Relaxed structures from a DFT study of As on Mg's site in MgF2 (P42/mnm)

They can include metastable forms and reference structures, such as a clean host or a free molecule. Learned potentials proposed many of the starting structures, and made any amorphous part.

A periodic cell (AsF52Mg25, charge -4, atomic moments summing to 0.5 μB), relaxed in r2SCAN:
78
Lattice="9.2388 0 -3.0447 0 4.6194 -9.1341 4.6194 9.2388 0" pbc="T T T"
F 8.233 10.057 -10.863
Mg 6.864 6.949 -10.669
Mg 11.56 11.598 -10.651
F 10.088 12.966 -10.678
F 8.197 5.668 -10.478
F 10.157 8.541 -10.353
Mg 9.261 4.546 -9.413
F 6.02 10.482 -9.166
F 8.344 11.777 -9.171
F 7.577 3.41 -9.063
Mg 4.463 4.619 -9.148
F 5.921 6.045 -9.122
F 3.164 7.831 -9.135
F 7.689 7.983 -9.122
Mg 4.531 9.21 -9.14
Mg 9.052 9.519 -9.13
F 10.659 10.692 -9.093
F 10.555 6.057 -9.037
As 1.743 4.639 -8.884
F 8.28 5.614 -7.656
Mg 2.06 6.935 -7.65
F 5.415 3.75 -7.565
Mg 6.867 6.935 -7.635
Mg 11.443 7.023 -7.642
F 5.452 8.307 -7.6
F 10.027 8.417 -7.62
F 3.587 10.045 -7.622
F 12.928 10.219 -7.645
Mg 6.797 11.566 -7.642
Mg 11.485 11.621 -7.601
F 3.868 5.771 -7.469
F 8.168 10.094 -7.465
F 5.03 12.043 -7.048
Mg 9.18 4.72 -6.216
F 12.257 7.936 -6.153
F 3.136 3.228 -6.066
F 7.735 3.338 -6.119
Mg 4.536 4.661 -6.07
F 6.039 5.977 -6.061
F 10.551 6.144 -6.141
F 7.778 7.817 -6.056
F 3.142 7.875 -6.07
Mg 4.567 9.238 -6.082
Mg 9.166 9.235 -6.067
F 10.538 10.682 -6.131
F 6.171 10.32 -5.896
F 10.279 3.914 -4.917
F 12.85 10.279 -4.827
Mg 2.242 2.297 -4.556
Mg 6.891 2.323 -4.595
F 0.844 3.721 -4.615
F 5.408 3.665 -4.615
F 8.338 5.529 -4.6
Mg 11.522 6.946 -4.566
F 5.402 8.217 -4.593
F 10.071 8.313 -4.582
F 3.645 5.573 -4.536
Mg 6.89 6.888 -4.53
F 8.358 10.181 -4.537
F 1.376 1.34 -3.064
F 6.026 1.387 -3.104
F 9.99 2.59 -3.094
F 3.18 3.206 -3.099
F 7.606 3.332 -3.093
Mg 9.302 4.423 -3.096
Mg 4.561 4.585 -3.057
F 6.059 5.82 -3.14
F 10.585 5.953 -3.058
F 12.305 7.772 -3.061
F 7.812 7.858 -3.067
Mg 9.251 9.252 -3.053
Mg 4.541 9.206 -3.013
F 5.29 7.843 -1.983
F 3.871 1.102 -1.663
F 3.642 5.5 -1.561
F 5.408 3.662 -1.527
Mg 6.902 6.967 -1.475
Mg 2.14 2.219 -1.438

A periodic cell (AsF52Mg25, charge -5), relaxed in r2SCAN:
78
Lattice="9.2388 0 -3.0447 0 4.6194 -9.1341 4.6194 9.2388 0" pbc="T T T"
F 8.263 9.987 -10.916
Mg 6.909 6.933 -10.685
Mg 11.57 11.578 -10.643
F 10.086 12.959 -10.632
F 8.278 5.692 -10.444
F 10.181 8.482 -10.309
Mg 9.241 4.573 -9.299
As 1.896 4.556 -9.246
F 7.634 3.386 -9.069
Mg 4.46 4.761 -9.134
F 10.656 5.983 -9.069
F 6.002 6.056 -9.099
F 3.218 7.829 -9.106
F 7.715 7.979 -9.111
Mg 4.579 9.193 -9.095
Mg 9.062 9.532 -9.117
F 6.059 10.432 -9.124
F 10.73 10.649 -9.094
F 8.39 11.48 -9.119
F 8.351 5.608 -7.659
Mg 2.132 6.802 -7.707
F 12.961 10.259 -7.65
Mg 6.889 11.64 -7.714
F 5.442 3.745 -7.592
Mg 6.921 6.95 -7.614
Mg 11.509 7.031 -7.646
F 10.052 8.371 -7.61
F 3.686 10.099 -7.582
Mg 11.529 11.591 -7.604
F 5.488 8.285 -7.542
F 3.949 5.861 -7.362
F 8.169 10.013 -7.37
F 5.197 12.228 -7.057
Mg 9.237 4.7 -6.188
F 10.627 6.113 -6.153
F 3.184 3.243 -6.081
F 7.751 3.353 -6.124
Mg 4.599 4.647 -6.063
F 6.138 5.928 -6.066
F 12.279 7.976 -6.132
F 10.568 10.662 -6.141
F 7.845 7.771 -6.036
F 3.185 7.905 -6.031
Mg 4.603 9.235 -5.995
Mg 9.23 9.193 -6.043
F 6.157 10.362 -5.911
F 10.322 3.871 -4.896
F 12.888 10.279 -4.856
Mg 2.28 2.298 -4.593
Mg 6.928 2.3 -4.615
F 5.419 3.594 -4.624
F 0.868 3.718 -4.585
F 8.443 5.521 -4.608
Mg 11.599 6.924 -4.567
F 10.107 8.271 -4.554
F 3.723 5.591 -4.525
Mg 6.959 6.84 -4.533
F 5.5 8.212 -4.521
F 8.395 10.155 -4.536
F 6.192 5.647 -3.267
F 3.197 3.249 -3.158
F 6.134 1.315 -3.13
F 1.424 1.364 -3.12
F 10.067 2.563 -3.065
F 7.671 3.278 -3.117
Mg 9.374 4.373 -3.069
F 7.858 7.809 -3.09
Mg 4.608 4.586 -3.046
F 10.645 5.919 -3.03
F 12.311 7.772 -3.043
Mg 9.276 9.238 -3.027
Mg 4.789 9.089 -2.695
F 5.168 7.362 -2.054
F 4.064 1.298 -1.757
Mg 2.216 2.185 -1.46
F 5.472 3.664 -1.52
F 3.616 5.396 -1.524
Mg 6.961 6.931 -1.452

A periodic cell (AsF52Mg25, charge -3), relaxed in r2SCAN:
78
Lattice="9.2388 0 -3.0447 0 4.6194 -9.1341 4.6194 9.2388 0" pbc="T T T"
Mg 11.593 11.536 -10.655
Mg 6.802 6.914 -10.568
F 10.225 8.361 -10.615
F 8.447 10.132 -10.64
F 10.175 12.926 -10.62
F 7.812 5.407 -10.188
Mg 9.249 4.611 -9.284
As 0.759 5.54 -9.208
F 7.898 12.387 -9.152
Mg 4.601 4.617 -9.14
F 3.272 7.816 -9.08
F 7.838 7.851 -9.09
Mg 4.601 9.248 -9.096
Mg 9.284 9.212 -9.139
F 6.101 10.529 -9.142
F 10.657 10.632 -9.118
F 12.567 12.312 -9.091
F 10.644 6.034 -9.022
F 5.791 6.159 -8.99
F 5.62 3.745 -7.681
F 8.351 5.503 -7.589
Mg 2.302 6.87 -7.588
Mg 6.964 6.895 -7.6
F 5.589 8.341 -7.564
F 10.236 8.358 -7.624
F 3.723 10.077 -7.555
F 8.334 10.06 -7.633
F 12.973 10.06 -7.627
Mg 6.981 11.468 -7.631
Mg 11.612 11.498 -7.591
F 3.698 5.427 -7.543
F 1.107 3.578 -7.405
Mg 9.357 4.609 -6.158
F 10.454 10.795 -6.202
F 3.37 3.089 -6.11
F 7.898 3.241 -6.145
Mg 4.703 4.535 -6.105
F 6.06 5.987 -6.08
F 10.62 6.12 -6.143
F 3.295 7.767 -6.093
F 7.918 7.787 -6.094
Mg 9.312 9.235 -6.098
F 6.099 10.548 -6.091
Mg 4.671 9.191 -6.039
F 12.422 9.938 -5.042
F 10.623 4.02 -4.781
Mg 2.367 2.276 -4.624
F 1.008 3.718 -4.623
F 5.617 3.675 -4.609
F 3.756 5.436 -4.59
F 8.397 5.418 -4.61
Mg 2.383 6.902 -4.57
Mg 7.009 6.875 -4.562
Mg 11.626 6.908 -4.567
F 5.62 8.272 -4.59
F 10.196 8.295 -4.607
F 8.349 10.053 -4.571
Mg 7.118 2.348 -4.48
F 9.104 2.563 -3.948
F 1.41 1.428 -3.174
F 3.376 3.112 -3.153
F 6.022 1.425 -3.058
Mg 9.296 4.44 -3.107
Mg 4.705 4.555 -3.058
F 6.178 5.826 -3.13
F 3.32 7.686 -3.114
F 7.998 7.728 -3.082
Mg 9.35 9.184 -3.071
F 10.607 5.963 -3.028
F 12.429 7.649 -3.031
Mg 4.668 9.19 -2.872
F 7.48 3.515 -2.759
F 5.608 7.902 -1.894
F 3.823 0.887 -1.602
Mg 2.391 2.293 -1.59
F 3.755 5.475 -1.567
Mg 7.026 6.801 -1.559
F 5.402 3.65 -1.438

A periodic cell (AsF52Mg25, charge -2, atomic moments summing to 0.6 μB), relaxed in r2SCAN:
78
Lattice="9.2388 0 -3.0447 0 4.6194 -9.1341 4.6194 9.2388 0" pbc="T T T"
Mg 6.934 6.859 -10.725
F 8.409 10.117 -10.672
F 10.203 8.322 -10.647
Mg 11.547 11.464 -10.622
F 10.044 12.754 -10.577
F 8.483 5.905 -10.213
F 6 6.002 -9.163
F 1.54 6.081 -9.167
Mg 4.612 4.585 -9.14
Mg 9.32 4.62 -9.141
F 3.303 7.852 -9.144
F 7.758 7.975 -9.095
Mg 4.676 9.243 -9.134
Mg 9.269 9.185 -9.141
F 10.684 10.562 -9.094
F 6.052 10.664 -9.125
F 7.89 12.4 -9.11
F 12.465 12.459 -9.109
Mg 6.975 6.909 -7.665
F 13.001 10.138 -7.663
F 5.567 3.71 -7.639
F 3.758 5.511 -7.614
F 8.388 5.535 -7.572
Mg 2.306 6.864 -7.638
F 5.565 8.311 -7.613
F 10.188 8.288 -7.622
F 3.75 10.101 -7.584
F 8.393 10.113 -7.625
Mg 7.03 11.498 -7.58
Mg 11.592 11.535 -7.609
F 1.197 3.607 -7.22
F 7.831 3.292 -6.151
Mg 4.666 4.642 -6.119
Mg 9.291 4.598 -6.103
F 10.695 5.988 -6.111
F 6.054 6.053 -6.133
F 3.272 7.814 -6.118
F 7.888 7.807 -6.122
Mg 4.68 9.194 -6.086
Mg 9.27 9.207 -6.103
F 6.135 10.526 -6.069
F 10.578 10.681 -6.136
F 3.417 3.117 -6.027
F 1.544 5.983 -6.026
F 12.861 10.302 -4.923
F 5.676 3.872 -4.674
Mg 2.379 2.277 -4.573
Mg 6.908 2.358 -4.613
F 10.199 3.697 -4.596
F 3.784 5.51 -4.556
F 8.393 5.502 -4.584
Mg 2.387 6.909 -4.577
Mg 6.996 6.914 -4.577
Mg 11.621 6.877 -4.608
F 5.578 8.285 -4.591
F 10.206 8.295 -4.632
F 8.337 10.045 -4.583
F 0.962 3.67 -4.53
F 5.579 1.929 -3.183
F 1.472 1.389 -3.084
F 3.249 3.226 -3.052
F 7.86 3.196 -3.077
Mg 4.732 4.537 -3.063
Mg 9.285 4.553 -3.063
F 6.149 5.932 -3.075
F 10.692 5.955 -3.068
F 3.268 7.819 -3.122
F 8.003 7.782 -3.107
Mg 9.414 9.262 -3.053
As 13.081 8.438 -3.022
Mg 4.681 9.237 -3.03
F 6.933 0.278 -2.706
F 5.716 8.199 -1.825
F 3.777 5.473 -1.575
Mg 7.044 6.907 -1.556
F 3.778 0.863 -1.549
Mg 2.353 2.262 -1.526
F 5.631 3.763 -1.472

A periodic cell (AsF128Mg63, charge +3), relaxed in r2SCAN:
192
Lattice="-9.2388 -9.2388 0 9.2388 -9.2388 0 0 -9.2388 12.1788" pbc="T T T"
F -1.379 -15.32 0.001
Mg 0.006 -13.847 0.001
F -3.225 -12.466 0.001
F 1.424 -12.494 0
F 6.069 -12.405 0
F 3.253 -10.665 0.001
F -6.077 -10.619 0.001
F -1.405 -10.648 0
F 8.007 -10.468 0
Mg -4.603 -9.235 0
Mg 0 -9.239 0.001
Mg 4.603 -9.243 0.001
F -8.007 -8.01 0.001
F 6.077 -7.86 0
F -3.253 -7.813 0
F 1.404 -7.83 0.001
F -6.07 -6.073 0.001
F -1.425 -5.984 0.001
F 3.225 -6.012 0
Mg -4.62 -4.62 0.001
Mg -0.006 -4.631 0
Mg 4.619 -4.62 0
F 1.379 -3.158 0
As 0.001 0 -0.001
F -0.835 -17.642 1.291
F -8.404 -10.076 1.291
Mg -2.414 -16.065 1.527
F 0.906 -14.841 1.499
F -3.739 -14.739 1.52
F -5.501 -12.978 1.519
F -0.922 -12.995 1.52
F 3.726 -12.967 1.527
Mg -6.825 -11.651 1.526
Mg 2.313 -11.553 1.52
Mg -2.308 -11.55 1.517
F -3.751 -10.161 1.52
F 0.92 -10.158 1.502
F 5.597 -10.143 1.499
F -5.598 -8.335 1.499
F -0.92 -8.321 1.502
F 3.751 -8.316 1.52
Mg -2.313 -6.925 1.52
Mg 2.308 -6.927 1.516
F -3.727 -5.511 1.527
F 0.922 -5.482 1.52
F -0.907 -3.637 1.498
Mg 2.41 -16.071 1.635
Mg 6.827 -11.647 1.635
F -3.134 -17.125 3.007
F 1.356 -17.123 2.986
F -1.352 -15.348 3.007
Mg 0.003 -13.868 3.049
F -3.226 -12.466 3.026
F 1.419 -12.495 3.025
F -7.888 -12.368 3.006
F 3.255 -10.658 3.025
F -6.105 -10.592 3.007
F -1.401 -10.643 3.022
F 7.881 -10.594 2.986
Mg -4.625 -9.238 3.049
Mg 0 -9.239 2.999
Mg 4.624 -9.24 3.049
F -3.255 -7.82 3.025
F 1.401 -7.834 3.022
F -1.418 -5.983 3.025
F 3.226 -6.011 3.026
Mg -0.003 -4.61 3.048
F 3.226 -15.253 3.137
Mg -4.62 -13.858 3.067
Mg 4.618 -13.859 3.091
F 6.01 -12.465 3.137
Mg -0.001 -18.478 3.283
F -3.701 -14.777 4.546
F -5.538 -12.939 4.546
Mg -2.311 -11.551 4.536
Mg 2.316 -11.556 4.55
F 0.921 -10.159 4.505
F -0.92 -8.319 4.506
Mg -2.315 -6.923 4.55
Mg 2.311 -6.925 4.536
F 3.672 -17.585 4.559
Mg -2.318 -16.161 4.601
Mg 2.305 -16.174 4.638
F 0.894 -14.807 4.559
F 5.53 -14.769 4.588
F -0.919 -12.972 4.552
F 3.708 -12.95 4.589
F 8.344 -12.91 4.56
Mg -6.922 -11.555 4.601
Mg 6.933 -11.543 4.638
F -3.731 -10.159 4.553
F 5.566 -10.132 4.559
F 3.731 -8.318 4.553
F 0.92 -5.504 4.552
F 0.917 -19.396 4.658
F -0.92 -17.561 4.659
Mg 0.001 -9.239 5.97
F 1.399 -21.702 6.106
F -1.392 -19.87 6.125
F 3.225 -19.877 6.106
F -3.225 -17.079 6.107
F 1.39 -17.087 6.125
F -6.018 -15.257 6.056
F -1.399 -15.253 6.106
F 3.22 -15.258 6.124
Mg -4.619 -13.858 6.076
Mg 0 -13.859 6.09
Mg 4.619 -13.859 6.104
F -3.22 -12.459 6.056
F 1.399 -12.464 6.074
F 6.018 -12.46 6.124
F -1.39 -10.631 6.055
F 3.225 -10.639 6.073
Mg -4.62 -9.239 6.09
Mg 4.619 -9.239 6.09
F -3.225 -7.84 6.074
F 1.392 -7.847 6.054
F -1.399 -6.015 6.074
Mg 0 -4.62 6.09
Mg -0.001 -18.478 6.21
Mg -6.933 -16.174 7.542
Mg -2.305 -11.543 7.542
F 0.92 -10.155 7.521
F -0.917 -8.322 7.522
F -0.92 -22.213 7.628
Mg -2.312 -20.792 7.644
Mg 2.315 -20.794 7.63
F -3.731 -19.399 7.627
F -5.566 -17.585 7.621
F 3.731 -17.558 7.627
Mg -2.316 -16.161 7.631
Mg 2.311 -16.166 7.644
Mg 6.922 -16.162 7.579
F -8.344 -14.807 7.62
F -3.709 -14.768 7.591
F 5.538 -14.779 7.634
F 0.919 -14.745 7.628
F -5.53 -12.948 7.592
F -0.894 -12.91 7.621
F 3.701 -12.94 7.634
Mg 2.318 -11.556 7.579
F -3.672 -10.132 7.621
F 0.92 -19.398 7.674
F -0.921 -17.558 7.675
Mg 0.001 -9.239 8.898
F -6.011 -15.252 9.043
F -3.227 -12.464 9.043
Mg 0.003 -23.107 9.132
Mg -4.624 -18.477 9.131
Mg 4.624 -18.48 9.131
Mg -4.619 -13.858 9.089
Mg 4.619 -13.859 9.113
Mg -0.003 -13.849 9.131
F -3.226 -21.706 9.154
F 1.418 -21.734 9.155
F -1.402 -19.883 9.158
F 3.254 -19.897 9.155
Mg -0.001 -18.478 9.181
F -7.881 -17.123 9.194
F -3.255 -17.059 9.155
F 1.401 -17.074 9.157
F 6.105 -17.126 9.172
F 3.226 -15.252 9.154
F 7.888 -15.349 9.173
F -1.419 -15.222 9.155
F 1.352 -12.369 9.172
F -1.356 -10.594 9.194
F 3.134 -10.592 9.173
Mg -6.827 -16.071 10.544
Mg -2.41 -11.646 10.545
F 0.907 -24.08 10.682
F -0.922 -22.235 10.66
F 3.727 -22.206 10.653
Mg -2.308 -20.79 10.663
Mg 2.313 -20.793 10.66
F -3.751 -19.401 10.66
F 0.92 -19.396 10.678
F 5.598 -19.382 10.681
F -5.597 -17.574 10.681
F -0.92 -17.559 10.678
F 3.751 -17.556 10.66
Mg -2.313 -16.164 10.66
Mg 2.308 -16.168 10.663
Mg 6.825 -16.066 10.653
F -3.727 -14.75 10.653
F 0.922 -14.722 10.659
F 5.501 -14.74 10.661
F 3.739 -12.978 10.66
F -0.906 -12.876 10.681
Mg 2.414 -11.651 10.653
F 8.402 -17.641 10.889
F 0.836 -10.076 10.887

A periodic cell (AsF128Mg63, charge +1), relaxed in r2SCAN:
192
Lattice="-9.2388 -9.2388 0 9.2388 -9.2388 0 0 -9.2388 12.1788" pbc="T T T"
F 1.421 -17.037 0.001
F -1.383 -15.301 0.001
F 3.217 -15.257 0.001
Mg 0.001 -13.854 0.001
Mg 4.616 -13.855 0
F -3.226 -12.462 0
F 1.402 -12.468 0
F 6.014 -12.455 0
F 7.792 -10.656 0.001
F -6.071 -10.61 0.001
F -1.405 -10.64 0
F 3.224 -10.644 0
Mg -4.619 -9.231 0
Mg -0.004 -9.236 0
Mg 4.608 -9.24 0
F 6.057 -7.859 0
F -3.233 -7.828 0.001
F 1.397 -7.832 0.001
F -1.411 -6.001 0.001
F 3.22 -6.011 0
Mg -0.009 -4.614 0
Mg 4.618 -4.619 0
F 1.371 -3.164 0
As 0.013 -0.014 0.001
Mg -2.353 -16.128 1.536
F -3.72 -14.761 1.517
F 0.91 -14.781 1.52
F -5.524 -12.953 1.514
F -0.922 -12.966 1.518
F 3.71 -12.953 1.527
Mg -6.89 -11.586 1.543
Mg -2.314 -11.549 1.52
Mg 2.306 -11.549 1.521
F -3.73 -10.154 1.517
F 0.909 -10.15 1.512
F 5.535 -10.15 1.52
F -5.549 -8.323 1.521
F -0.918 -8.322 1.512
F 3.721 -8.317 1.518
Mg -2.314 -6.922 1.521
Mg 2.306 -6.922 1.52
F -3.719 -5.52 1.527
F 0.914 -5.505 1.516
F -0.916 -3.685 1.521
F -0.91 -17.569 1.57
Mg 2.355 -16.117 1.568
Mg 6.874 -11.591 1.568
F -8.318 -10.161 1.631
F -3.208 -17.082 3.041
F 1.388 -17.077 3.039
F -1.398 -15.274 3.042
Mg -0.004 -13.857 3.049
F -7.837 -12.453 3.049
F -3.226 -12.461 3.037
F 1.398 -12.466 3.036
F -6.024 -10.64 3.049
F -1.404 -10.639 3.033
F 3.224 -10.639 3.036
F 7.834 -10.626 3.039
Mg -4.62 -9.237 3.049
Mg -0.004 -9.236 3.024
Mg 4.613 -9.235 3.049
F -3.231 -7.833 3.036
F 1.396 -7.833 3.033
F -1.405 -6.005 3.036
F 3.219 -6.012 3.037
Mg -0.002 -4.615 3.049
F 3.223 -15.251 3.08
Mg -4.623 -13.856 3.053
Mg 4.616 -13.856 3.062
F 6.009 -12.462 3.079
Mg -0.002 -18.477 3.164
F 0.909 -10.15 4.538
F -0.917 -8.322 4.539
F 0.911 -19.391 4.617
F -0.918 -17.562 4.613
F 3.695 -17.571 4.565
Mg -2.32 -16.16 4.586
Mg 2.303 -16.169 4.594
F -3.711 -14.767 4.561
F 0.901 -14.777 4.565
F 5.526 -14.766 4.573
F -5.531 -12.946 4.564
F -0.916 -12.95 4.563
F 3.706 -12.947 4.574
F 8.331 -12.932 4.565
Mg -6.924 -11.553 4.588
Mg -2.315 -11.548 4.556
Mg 2.308 -11.549 4.558
Mg 6.926 -11.543 4.593
F -3.712 -10.146 4.565
F 5.534 -10.14 4.565
F 3.709 -8.323 4.564
Mg -2.315 -6.924 4.558
Mg 2.307 -6.924 4.556
F 0.906 -5.525 4.565
Mg -0.003 -9.236 6.036
F 1.398 -21.699 6.101
F -1.401 -19.872 6.105
F 3.22 -19.877 6.101
Mg -0.004 -18.476 6.144
Mg 4.616 -18.474 6.09
F -3.227 -17.073 6.1
F 1.392 -17.078 6.105
F 6.012 -17.073 6.08
F -6.022 -15.255 6.079
F -1.405 -15.252 6.099
F 3.216 -15.256 6.101
F 7.834 -15.251 6.08
Mg -4.622 -13.856 6.086
Mg -0.004 -13.855 6.09
Mg 4.617 -13.857 6.094
Mg 9.235 -13.855 6.09
F -3.222 -12.456 6.079
F 1.398 -12.46 6.079
F 6.016 -12.457 6.1
F -1.4 -10.632 6.075
F 3.22 -10.638 6.078
Mg 4.615 -9.236 6.09
F 1.394 -7.839 6.075
F -0.917 -22.189 7.616
Mg -2.315 -20.787 7.623
Mg 2.308 -20.788 7.622
F -3.714 -19.386 7.615
F 0.909 -19.389 7.641
F -5.543 -17.57 7.615
F -0.917 -17.561 7.641
F 3.708 -17.562 7.616
Mg -6.935 -16.167 7.586
Mg -2.315 -16.162 7.622
Mg 2.307 -16.163 7.624
Mg 6.92 -16.16 7.594
F -8.338 -14.777 7.614
F -3.712 -14.765 7.607
F 0.906 -14.764 7.615
F 5.527 -14.768 7.619
F -5.533 -12.946 7.606
F -0.908 -12.932 7.615
F 3.707 -12.947 7.616
Mg 2.315 -11.553 7.592
Mg -2.311 -11.541 7.586
F 0.912 -10.151 7.562
F -3.704 -10.14 7.615
F -0.916 -8.322 7.568
Mg -0.001 -9.238 9.016
Mg -0.005 -23.096 9.131
F -3.226 -21.7 9.143
F 1.398 -21.705 9.143
F -1.404 -19.877 9.146
F 3.223 -19.878 9.144
Mg -4.62 -18.476 9.131
Mg 4.612 -18.474 9.131
F -7.849 -17.076 9.14
F -3.231 -17.072 9.144
F 1.396 -17.073 9.146
F 6.031 -17.081 9.138
F 3.219 -15.251 9.143
F 7.84 -15.273 9.138
F -6.016 -15.249 9.1
F -1.406 -15.244 9.144
Mg -4.623 -13.855 9.118
Mg -0.002 -13.854 9.131
Mg 4.616 -13.856 9.127
F -3.23 -12.46 9.1
F 1.401 -12.452 9.13
F -1.403 -10.625 9.141
F 3.215 -10.64 9.131
Mg -0.004 -18.475 9.155
F 0.923 -10.16 10.549
F 8.329 -17.568 10.61
Mg -6.884 -16.116 10.612
Mg 6.886 -16.129 10.643
Mg -2.364 -11.591 10.612
Mg 2.349 -11.586 10.637
F 0.91 -24.02 10.659
F -0.922 -22.205 10.662
F 3.711 -22.191 10.653
Mg -2.314 -20.788 10.66
Mg 2.306 -20.788 10.659
F -3.729 -19.394 10.663
F 0.91 -19.389 10.667
F 5.536 -19.388 10.659
F -5.548 -17.562 10.659
F -0.917 -17.56 10.667
F 3.721 -17.555 10.661
Mg -2.315 -16.161 10.659
Mg 2.306 -16.161 10.66
F -3.719 -14.758 10.652
F 5.52 -14.761 10.663
F 0.914 -14.744 10.663
F 3.715 -12.953 10.665
F -0.916 -12.924 10.659

A periodic cell (AsF128Mg63, charge -1), relaxed in r2SCAN:
192
Lattice="-9.2388 -9.2388 0 9.2388 -9.2388 0 0 -9.2388 12.1788" pbc="T T T"
F -6 -10.658 0.01
Mg -4.627 -9.235 0.006
F -3.223 -7.83 0.001
F -1.411 -6.012 0.001
Mg -0.006 -4.611 0.007
F 1.418 -3.242 0.007
F -1.497 -1.521 0.007
Mg -2.313 -16.165 1.511
Mg 2.333 -16.162 1.546
F -3.709 -14.773 1.527
F 0.927 -14.756 1.522
F -5.496 -12.984 1.502
F 3.714 -12.952 1.528
F -0.891 -12.941 1.513
Mg -2.301 -11.554 1.514
Mg 2.318 -11.554 1.514
F 0.916 -10.156 1.507
F 5.518 -10.168 1.521
F -3.664 -10.127 1.503
F -5.515 -8.336 1.549
F -0.908 -8.328 1.51
F 3.709 -8.341 1.512
Mg -2.309 -6.929 1.528
Mg 2.318 -6.936 1.514
F 0.887 -5.577 1.501
F -3.709 -5.534 1.524
Mg -6.876 -11.607 1.557
Mg 6.914 -11.586 1.558
F -0.903 -3.731 1.555
F -0.943 -17.543 1.734
F -8.081 -10.447 2.333
F -1.417 -15.228 3.049
Mg 0.006 -13.862 3.039
Mg 4.622 -13.868 3.046
F -3.205 -12.466 3.038
F 1.409 -12.463 3.037
F -1.386 -10.648 3.032
F 3.225 -10.644 3.037
Mg 0.004 -9.242 3.017
Mg 4.626 -9.244 3.038
F 1.411 -7.854 3.029
F -3.211 -7.839 3.05
F 3.225 -6.032 3.039
F -3.246 -17.062 3.05
F 1.39 -17.042 3.073
F 3.229 -15.254 3.06
Mg -4.624 -13.854 3.057
F -7.664 -12.726 3.104
F 6.011 -12.479 3.067
F -5.774 -10.798 3.096
F 7.784 -10.629 3.078
Mg -4.584 -9.263 3.054
F -1.401 -6.027 3.052
Mg 0.028 -4.659 3.057
Mg 0.012 -18.501 3.155
Mg -6.936 -11.545 4.525
F 0.927 -10.164 4.519
F -0.9 -8.333 4.524
F -0.92 -17.554 4.629
F 3.704 -17.584 4.559
Mg -2.311 -16.163 4.562
Mg 2.305 -16.176 4.579
F -3.706 -14.773 4.576
F 0.915 -14.759 4.57
F 5.529 -14.771 4.558
F -5.502 -12.967 4.6
F -0.9 -12.948 4.559
F 3.715 -12.95 4.562
F 8.355 -12.939 4.557
Mg -2.304 -11.558 4.558
Mg 2.321 -11.559 4.559
Mg 6.936 -11.551 4.584
F 5.515 -10.16 4.57
F -3.643 -10.116 4.593
F 3.715 -8.338 4.559
Mg -2.305 -6.933 4.587
Mg 2.32 -6.937 4.556
F 0.872 -5.605 4.597
F 0.901 -19.396 4.766
Mg 0.025 -9.262 6.018
F -1.44 -19.845 6.112
F -3.219 -17.075 6.091
F 5.995 -17.057 6.093
F 1.372 -17.045 6.112
F -6.017 -15.261 6.084
F -1.406 -15.251 6.094
F 3.208 -15.251 6.082
F 7.814 -15.223 6.09
Mg -9.234 -13.859 6.09
Mg -4.619 -13.856 6.094
Mg 0 -13.857 6.087
Mg 4.621 -13.861 6.079
F -7.808 -12.493 6.08
F -3.207 -12.464 6.089
F 1.409 -12.465 6.08
F 6.021 -12.457 6.09
F -5.994 -10.655 6.081
F -1.368 -10.673 6.061
F 3.224 -10.643 6.081
Mg -4.618 -9.237 6.088
Mg 4.623 -9.24 6.087
F 1.441 -7.872 6.062
Mg -0.024 -18.455 6.158
F -0.908 -8.329 7.411
F 0.919 -10.167 7.546
F -0.863 -22.103 7.576
Mg -2.317 -20.78 7.618
Mg 2.308 -20.783 7.586
F -3.711 -19.382 7.614
F 0.903 -19.383 7.65
F -5.506 -17.557 7.598
F 3.652 -17.593 7.585
Mg -6.926 -16.169 7.59
Mg -2.319 -16.159 7.614
Mg 2.306 -16.157 7.615
Mg 6.941 -16.166 7.646
F -8.352 -14.783 7.621
F -3.713 -14.768 7.61
F 0.901 -14.768 7.613
F 5.494 -14.76 7.573
F -0.912 -12.954 7.607
F -5.527 -12.946 7.614
F 3.709 -12.944 7.598
Mg 2.315 -11.553 7.612
Mg -2.303 -11.538 7.594
F -3.703 -10.134 7.612
F -0.924 -17.552 7.656
Mg -0.008 -9.214 9.021
Mg -0.027 -23.057 9.118
F -3.226 -21.682 9.134
F 1.404 -21.689 9.122
F -1.412 -19.858 9.145
F 3.215 -19.877 9.122
Mg -4.624 -18.473 9.133
Mg 4.591 -18.456 9.119
F -7.756 -17.11 9.089
F -3.222 -17.073 9.137
F 1.388 -17.067 9.14
F 5.812 -16.942 9.085
F -1.406 -15.253 9.136
F 3.207 -15.251 9.135
F -6.005 -15.244 9.11
F 7.645 -14.964 9.063
Mg -4.621 -13.851 9.127
Mg -0.002 -13.856 9.134
Mg 4.627 -13.863 9.117
F -3.226 -12.465 9.109
F 1.421 -12.49 9.125
F -1.4 -10.659 9.106
F 3.247 -10.654 9.125
Mg -0.001 -18.474 9.157
F 8.161 -17.199 9.847
F 0.935 -10.182 10.444
F 0.904 -23.988 10.615
F 3.713 -22.183 10.649
Mg 2.313 -20.787 10.644
F 5.515 -19.386 10.626
Mg -6.919 -16.141 10.616
Mg 6.889 -16.106 10.617
F -3.71 -14.765 10.645
F 3.71 -12.947 10.648
Mg -2.338 -11.563 10.625
F -0.882 -22.137 10.673
Mg -2.315 -20.781 10.659
F -3.705 -19.375 10.66
F 0.914 -19.386 10.663
F -5.513 -17.551 10.655
F -0.912 -17.559 10.667
F 3.671 -17.588 10.667
Mg -2.315 -16.163 10.659
Mg 2.304 -16.163 10.658
F 0.895 -14.775 10.66
F 5.494 -14.742 10.672
F -0.924 -12.96 10.65
Mg 2.314 -11.553 10.663
F 1.487 -26.208 12.166
F -1.416 -24.471 12.171
Mg 0.01 -23.106 12.166
F -3.215 -21.695 12.176
F 1.415 -21.704 12.172
F -1.396 -19.87 12.176
F 3.227 -19.886 12.172
Mg 0.002 -18.478 12.176
Mg 4.632 -18.482 12.167
As 9.218 -18.477 12.167
F 1.399 -17.086 12.176
F 6.005 -17.06 12.161
F 3.217 -15.263 12.175
F -5.997 -15.24 12.175
Mg -4.621 -13.862 12.176
Mg 4.621 -13.86 12.176
F -3.243 -12.486 12.177
